Crystal record: PdHfO3 (R-3)

This crystal was derived from NiHfO3 (R-3; itself made from NiTiO3 by substitution) by replacing Ni by Pd.

Method
PBE: plane-wave DFT, gave the structure
PET-OMat-S: machine-learned potential, relaxed for itself

Computing times, on virtual CPUs of a shared Intel Xeon (Granite Rapids) server
Method | k-points | One run
PBE | 7×7×7 | 88 s on 1 CPU
r2SCAN | 7×7×7 | 48 s on 1 CPU
HSE06 | 4×4×4 | 95 s on 4 CPUs
PET-OMat-S | n/a | under 1 s on 1 CPU
One run is the wall time to compute the 10-atom cell from scratch, at fixed geometry with those k-points, plus any analysis of its bands, orbitals and charges, which differs between methods.

The density of states is a broadened average over interpolated bands, and can be 20% or more from the value at the Fermi level itself.

Properties
Property | PBE | PET-OMat-S
Formation energy (eV/atom) | −1.846 | n/a
Volume per atom (Å³) | 12.86 | 12.82
Bulk modulus (GPa) | n/a | 144
Density of states at E_F (states/eV per atom) | 1.08 | n/a
Highest phonon at Γ (cm⁻¹) | 589 | 627

It has no band gap in PBE, and the states at the Fermi level are mainly Pd d and O p.

Stability
At 0 K, PBE finds it unstable, with imaginary vibration at the zone centre (down to 117i cm⁻¹).

Structure
The crystal is trigonal (R-3). Its primitive cell in fractional coordinates:
a, b, c = 5.859, 5.859, 5.859 Å; α, β, γ = 55.88°, 55.88°, 55.88°
O 0.5538 0.9489 0.2272
O 0.2272 0.5538 0.9489
O 0.9489 0.2272 0.5538
O 0.4462 0.0511 0.7728
O 0.7728 0.4462 0.0511
O 0.0511 0.7728 0.4462
Pd 0.6502 0.6502 0.6502
Pd 0.3498 0.3498 0.3498
Hf 0.1471 0.1471 0.1471
Hf 0.8529 0.8529 0.8529